Relaxed structures: HfMoN2

In HfMoN2, every Hf atom was replaced by Ti or Zr. Each began in the structure of HfMoN2, and the atoms and the lattice relaxed within its symmetry.

HfMoN2 (P-6m2), relaxed in optB88-vdW (VASP):
{"group": "P-6m2", "cell": {"a": 3.635, "c": 4.44}, "sites": [["Hf", "1d", "1/3", "2/3", 0.5], ["Mo", "1e", "2/3", "1/3", 0], ["N", "1c", "1/3", "2/3", 0], ["N", "1f", "2/3", "1/3", 0.5]]}

HfMoN2 (P-6m2), relaxed in WC (SIESTA):
{"group": "P-6m2", "cell": {"a": 3.62, "c": 4.398}, "sites": [["Hf", "1d", "1/3", "2/3", 0.5], ["Mo", "1e", "2/3", "1/3", 0], ["N", "1c", "1/3", "2/3", 0], ["N", "1f", "2/3", "1/3", 0.5]]}

TiMoN2 (P-6m2), relaxed in optB88-vdW (VASP):
{"group": "P-6m2", "cell": {"a": 3.526, "c": 4.267}, "sites": [["Mo", "1e", "2/3", "1/3", 0], ["N", "1c", "1/3", "2/3", 0], ["N", "1f", "2/3", "1/3", 0.5], ["Ti", "1d", "1/3", "2/3", 0.5]]}

TiMoN2 (P-6m2), relaxed in WC (SIESTA):
{"group": "P-6m2", "cell": {"a": 3.51, "c": 4.235}, "sites": [["Mo", "1e", "2/3", "1/3", 0], ["N", "1c", "1/3", "2/3", 0], ["N", "1f", "2/3", "1/3", 0.5], ["Ti", "1d", "1/3", "2/3", 0.5]]}

ZrMoN2 (P-6m2), relaxed in PBEsol (our DFT code):
{"group": "P-6m2", "cell": {"a": 3.625, "c": 4.409}, "sites": [["Mo", "1e", "2/3", "1/3", 0], ["N", "1c", "1/3", "2/3", 0], ["N", "1f", "2/3", "1/3", 0.5], ["Zr", "1d", "1/3", "2/3", 0.5]]}

ZrMoN2 (P-6m2), relaxed in optB88-vdW (VASP):
{"group": "P-6m2", "cell": {"a": 3.655, "c": 4.473}, "sites": [["Mo", "1e", "2/3", "1/3", 0], ["N", "1c", "1/3", "2/3", 0], ["N", "1f", "2/3", "1/3", 0.5], ["Zr", "1d", "1/3", "2/3", 0.5]]}

ZrMoN2 (P-6m2), relaxed in WC (SIESTA):
{"group": "P-6m2", "cell": {"a": 3.64, "c": 4.428}, "sites": [["Mo", "1e", "2/3", "1/3", 0], ["N", "1c", "1/3", "2/3", 0], ["N", "1f", "2/3", "1/3", 0.5], ["Zr", "1d", "1/3", "2/3", 0.5]]}

TiMoN2 (P-6m2), held on the lattice of HfMoN2, relaxed in PBEsol (our DFT code):
{"group": "P-6m2", "cell": {"a": 3.61, "c": 4.384}, "sites": [["Mo", "1e", "2/3", "1/3", 0], ["N", "1c", "1/3", "2/3", 0], ["N", "1f", "2/3", "1/3", 0.5], ["Ti", "1d", "1/3", "2/3", 0.5]]}

TiMoN2 (P-6m2), held on the lattice of HfMoN2, relaxed in optB88-vdW (VASP):
{"group": "P-6m2", "cell": {"a": 3.635, "c": 4.44}, "sites": [["Mo", "1e", "2/3", "1/3", 0], ["N", "1c", "1/3", "2/3", 0], ["N", "1f", "2/3", "1/3", 0.5], ["Ti", "1d", "1/3", "2/3", 0.5]]}

TiMoN2 (P-6m2), held on the lattice of HfMoN2, relaxed in r2SCAN (our DFT code):
{"group": "P-6m2", "cell": {"a": 3.621, "c": 4.438}, "sites": [["Mo", "1e", "2/3", "1/3", 0], ["N", "1c", "1/3", "2/3", 0], ["N", "1f", "2/3", "1/3", 0.5], ["Ti", "1d", "1/3", "2/3", 0.5]]}

TiMoN2 (P-6m2), held on the lattice of HfMoN2, relaxed in WC (SIESTA):
{"group": "P-6m2", "cell": {"a": 3.62, "c": 4.398}, "sites": [["Mo", "1e", "2/3", "1/3", 0], ["N", "1c", "1/3", "2/3", 0], ["N", "1f", "2/3", "1/3", 0.5], ["Ti", "1d", "1/3", "2/3", 0.5]]}
